Sr2CaAg (P4mm)

This crystal was derived from Sr2CaAu (P4mm) by replacing Au by Ag.

r2SCAN: meta-GGA DFT (our DFT code), gave the structure
PBEsol: plane-wave DFT (our DFT code), relaxed for itself

Computing times, on virtual CPUs of a shared AMD EPYC server
Method | k-points | One run
r2SCAN (our DFT code) | 9×9×4 | 59 s on 1 CPU
PBEsol (our DFT code) | 9×9×4 | 33 s on 1 CPU
MS-B86bl (VASP) | 9×9×4 | not given
r2SCAN+rVV10 (our DFT code) | 9×9×4 | 36 s on 1 CPU
HSE06 (our DFT code) | 7×7×3 | 76 s on 2 CPUs
HISS (our DFT code) | 7×7×3 | 77 s on 2 CPUs
One run is the wall time to compute the 4-atom cell from scratch, at fixed geometry with those k-points, plus any analysis of its bands, orbitals and charges, which differs between methods.

The plasma energy is the unscreened one, from the bands' slopes on the Fermi surface, which was sampled on a fine grid of its own, and not on the k-mesh. It is not the plasmon's energy, which is shifted by transitions between bands. Among metals that have been measured, Drude fits to optical data mostly come within 10% of such values for simple and noble metals. They are up to about 40% lower for transition metals and their compounds, and lower still for strongly correlated ones. The mean over directions is a root mean square. The resistivity is only the part that phonons cause in a perfect, ordered crystal, by the Boltzmann equation with harmonic phonons and no thermal expansion. In tests, half of 74 compounds measured 1.1 to 2 times r2SCAN's value, or 1.2 to 2.1 times PBEsol's, in part from their defects. A quarter measured more, carbides often several times as much, and a few about a third less than was computed. The mean over directions is the inverse of the mean conductivity, and is near a polycrystal's value.

Formation energy (eV/atom): r2SCAN gives −0.116, PBEsol gives −0.120
Volume per atom (Å³): r2SCAN gives 39.00, PBEsol gives 36.87
Resistivity from phonons at 300 K (mean over directions), in μΩ cm: r2SCAN gives 18.5, PBEsol gives 21.3
Drude plasma energy (mean over directions), in eV: r2SCAN gives 3.42, PBEsol gives 3.32

It has no band gap in r2SCAN. It has none in HSE06 or HISS either.

At 0 K, r2SCAN finds no imaginary vibration in a supercell of 128 atoms.

The crystal is tetragonal (P4mm). Its primitive cell in JSON:
{"lattice_angstrom": [[3.9284, 0.0, 0.0], [0.0, 3.9284, 0.0], [0.0, 0.0, 10.1082]], "species": ["Ca", "Sr", "Sr", "Ag"], "fractional": [[0.0, 0.0, 0.6448], [0.0, 0.0, 0.0024], [0.5, 0.5, 0.3381], [0.5, 0.5, 0.8067]]}